Relaxed structures: Sc2Ti2N3

In Sc2Ti2N3, one N atom in 15 (next to 4 Sc and 2 Ti) was replaced by C or O. All runs used one cell of 35 atoms, in which the atoms and the lattice relaxed.

Sc2Ti2N3 (P-1), relaxed in r2SCAN:
{"group": "P-1", "cell": {"a": 3.126, "b": 5.281, "c": 5.493, "alpha": 104.5, "beta": 106.52, "gamma": 90.01}, "sites": [["N", "1a", 0, 0, 0], ["N", "2i", 0.2486, 0.7426, 0.4971], ["Sc", "2i", 0.3813, 0.1425, 0.7625], ["Ti", "2i", 0.1427, 0.3507, 0.2852]]}

Sc2Ti2N3 (P-1), relaxed in PBEsol:
{"group": "P-1", "cell": {"a": 3.104, "b": 5.253, "c": 5.446, "alpha": 104.28, "beta": 106.55, "gamma": 90.01}, "sites": [["N", "1a", 0, 0, 0], ["N", "2i", 0.2484, 0.7425, 0.4969], ["Sc", "2i", 0.3806, 0.1393, 0.7612], ["Ti", "2i", 0.1428, 0.3509, 0.2855]]}

Sc2Ti2N3 (P-1), relaxed in HSE06:
{"group": "P-1", "cell": {"a": 3.11, "b": 5.255, "c": 5.488, "alpha": 104.91, "beta": 106.45, "gamma": 90.01}, "sites": [["N", "1a", 0, 0, 0], ["N", "2i", 0.2483, 0.7427, 0.4966], ["Sc", "2i", 0.3814, 0.1457, 0.7627], ["Ti", "2i", 0.1428, 0.3496, 0.2858]]}

C substituting for N (next to 4 Sc and 2 Ti) in Sc2Ti2N3 (P-1), 1 in 15, relaxed in r2SCAN:
{"group": "P-1", "cell": {"a": 7.069, "b": 7.967, "c": 8.206, "alpha": 82.34, "beta": 67.45, "gamma": 88.45}, "sites": [["C", "1a", 0, 0, 0], ["N", "2i", 0.0515, 0.5522, 0.297], ["N", "2i", 0.1491, 0.6446, 0.9036], ["N", "2i", 0.2012, 0.2007, 0.2012], ["N", "2i", 0.2523, 0.7536, 0.4952], ["N", "2i", 0.3488, 0.8455, 0.1049], ["N", "2i", 0.4002, 0.3998, 0.4002], ["N", "2i", 0.4541, 0.9535, 0.6941], ["Sc", "2i", 0.0768, 0.3148, 0.457], ["Sc", "2i", 0.1226, 0.8847, 0.7426], ["Sc", "2i", 0.2769, 0.5145, 0.6562], ["Sc", "2i", 0.3236, 0.0864, 0.9439], ["Sc", "2i", 0.4773, 0.7138, 0.8559], ["Ti", "2i", 0.0609, 0.7734, 0.1236], ["Ti", "2i", 0.1402, 0.4254, 0.0759], ["Ti", "2i", 0.2599, 0.9744, 0.3238], ["Ti", "2i", 0.3403, 0.6252, 0.2752], ["Ti", "2i", 0.4602, 0.1745, 0.5248]]}

C substituting for N (next to 4 Sc and 2 Ti) in Sc2Ti2N3 (P-1), 1 in 15, relaxed in PBEsol:
{"group": "P-1", "cell": {"a": 7.009, "b": 7.924, "c": 8.152, "alpha": 82.56, "beta": 67.34, "gamma": 88.48}, "sites": [["C", "1a", 0, 0, 0], ["N", "2i", 0.0515, 0.5524, 0.2969], ["N", "2i", 0.149, 0.6447, 0.9037], ["N", "2i", 0.2011, 0.2006, 0.201], ["N", "2i", 0.2521, 0.7537, 0.4953], ["N", "2i", 0.3487, 0.8454, 0.1048], ["N", "2i", 0.4002, 0.3998, 0.4002], ["N", "2i", 0.4536, 0.9537, 0.6944], ["Sc", "2i", 0.0772, 0.3164, 0.4555], ["Sc", "2i", 0.1225, 0.8831, 0.7437], ["Sc", "2i", 0.2773, 0.5162, 0.6547], ["Sc", "2i", 0.3237, 0.0848, 0.9452], ["Sc", "2i", 0.4774, 0.7157, 0.8545], ["Ti", "2i", 0.0605, 0.7729, 0.1243], ["Ti", "2i", 0.1402, 0.4255, 0.0757], ["Ti", "2i", 0.2598, 0.9741, 0.324], ["Ti", "2i", 0.3404, 0.6254, 0.2752], ["Ti", "2i", 0.4599, 0.1742, 0.525]]}

C substituting for N (next to 4 Sc and 2 Ti) in Sc2Ti2N3 (P-1), 1 in 15, relaxed in HSE06:
{"group": "P-1", "cell": {"a": 7.049, "b": 7.918, "c": 8.165, "alpha": 82.18, "beta": 67.72, "gamma": 88.48}, "sites": [["C", "1a", 0, 0, 0], ["N", "2i", 0.0512, 0.5523, 0.2974], ["N", "2i", 0.1493, 0.6445, 0.9034], ["N", "2i", 0.2013, 0.2006, 0.2012], ["N", "2i", 0.2524, 0.7538, 0.4953], ["N", "2i", 0.349, 0.8455, 0.1051], ["N", "2i", 0.4004, 0.3997, 0.4002], ["N", "2i", 0.4542, 0.9536, 0.6939], ["Sc", "2i", 0.0758, 0.3138, 0.4584], ["Sc", "2i", 0.1231, 0.8859, 0.7415], ["Sc", "2i", 0.2758, 0.5134, 0.6577], ["Sc", "2i", 0.3239, 0.0875, 0.9425], ["Sc", "2i", 0.4766, 0.7123, 0.8576], ["Ti", "2i", 0.0619, 0.7734, 0.1227], ["Ti", "2i", 0.1396, 0.4253, 0.0766], ["Ti", "2i", 0.261, 0.9748, 0.3227], ["Ti", "2i", 0.3394, 0.6248, 0.2759], ["Ti", "2i", 0.4613, 0.175, 0.5235]]}

O substituting for N (next to 4 Sc and 2 Ti) in Sc2Ti2N3 (P-1), 1 in 15, relaxed in r2SCAN:
{"group": "P-1", "cell": {"a": 7.045, "b": 7.938, "c": 8.176, "alpha": 82.39, "beta": 67.55, "gamma": 88.49}, "sites": [["N", "2i", 0.051, 0.5541, 0.2963], ["N", "2i", 0.1494, 0.6475, 0.9034], ["N", "2i", 0.1987, 0.1987, 0.1988], ["N", "2i", 0.2501, 0.7538, 0.4974], ["N", "2i", 0.3492, 0.8467, 0.1027], ["N", "2i", 0.3998, 0.4, 0.4], ["N", "2i", 0.4487, 0.9541, 0.6981], ["O", "1a", 0, 0, 0], ["Sc", "2i", 0.077, 0.3142, 0.4559], ["Sc", "2i", 0.1257, 0.8846, 0.7405], ["Sc", "2i", 0.2768, 0.5147, 0.6569], ["Sc", "2i", 0.3273, 0.0861, 0.9421], ["Sc", "2i", 0.4763, 0.7149, 0.8569], ["Ti", "2i", 0.0593, 0.7693, 0.129], ["Ti", "2i", 0.1412, 0.4253, 0.0736], ["Ti", "2i", 0.2586, 0.9737, 0.326], ["Ti", "2i", 0.3417, 0.626, 0.2753], ["Ti", "2i", 0.4577, 0.1736, 0.5256]]}

O substituting for N (next to 4 Sc and 2 Ti) in Sc2Ti2N3 (P-1), 1 in 15, relaxed in PBEsol:
{"group": "P-1", "cell": {"a": 6.988, "b": 7.897, "c": 8.123, "alpha": 82.62, "beta": 67.42, "gamma": 88.53}, "sites": [["N", "2i", 0.051, 0.5541, 0.2963], ["N", "2i", 0.1494, 0.6471, 0.9034], ["N", "2i", 0.1988, 0.1988, 0.1989], ["N", "2i", 0.2502, 0.754, 0.4973], ["N", "2i", 0.3494, 0.8465, 0.1029], ["N", "2i", 0.3998, 0.3999, 0.4], ["N", "2i", 0.449, 0.9541, 0.6978], ["O", "1a", 0, 0, 0], ["Sc", "2i", 0.0773, 0.316, 0.4544], ["Sc", "2i", 0.1252, 0.8828, 0.7424], ["Sc", "2i", 0.2772, 0.5164, 0.6553], ["Sc", "2i", 0.3266, 0.0841, 0.9439], ["Sc", "2i", 0.477, 0.7165, 0.8553], ["Ti", "2i", 0.0598, 0.7695, 0.1285], ["Ti", "2i", 0.1411, 0.4257, 0.0737], ["Ti", "2i", 0.2588, 0.9735, 0.326], ["Ti", "2i", 0.3415, 0.6263, 0.2752], ["Ti", "2i", 0.458, 0.1734, 0.5256]]}

O substituting for N (next to 4 Sc and 2 Ti) in Sc2Ti2N3 (P-1), 1 in 15, relaxed in HSE06:
{"group": "P-1", "cell": {"a": 7.025, "b": 7.884, "c": 8.134, "alpha": 82.2, "beta": 67.87, "gamma": 88.53}, "sites": [["N", "2i", 0.0507, 0.5542, 0.2964], ["N", "2i", 0.15, 0.6474, 0.9031], ["N", "2i", 0.1985, 0.1986, 0.1987], ["N", "2i", 0.2499, 0.7538, 0.4975], ["N", "2i", 0.3496, 0.8465, 0.1024], ["N", "2i", 0.3997, 0.3999, 0.3999], ["N", "2i", 0.4485, 0.9541, 0.6981], ["O", "1a", 0, 0, 0], ["Sc", "2i", 0.076, 0.3127, 0.4577], ["Sc", "2i", 0.1268, 0.8858, 0.7384], ["Sc", "2i", 0.2757, 0.5133, 0.6589], ["Sc", "2i", 0.3287, 0.0875, 0.9402], ["Sc", "2i", 0.4749, 0.7135, 0.8589], ["Ti", "2i", 0.0598, 0.7694, 0.1284], ["Ti", "2i", 0.1404, 0.4249, 0.074], ["Ti", "2i", 0.2591, 0.9737, 0.3252], ["Ti", "2i", 0.3409, 0.6258, 0.2761], ["Ti", "2i", 0.4584, 0.1738, 0.5249]]}
